Relaxed structures: LiPtAgGa

In LiPtAgGa, every Ag atom was replaced by Cd, In or Au. Each began in the structure of LiPtAgGa, and the atoms and the lattice relaxed within its symmetry.

LiPtInGa (F-43m), held on the lattice of LiPtAgGa, relaxed in PBEsol (GPAW):
{"group": "F-43m", "cell": {"a": 6.191}, "sites": [["Ga", "4c", 0.25, 0.25, 0.25], ["In", "4d", 0.25, 0.25, 0.75], ["Li", "4b", 0, 0, 0.5], ["Pt", "4a", 0, 0, 0]]}
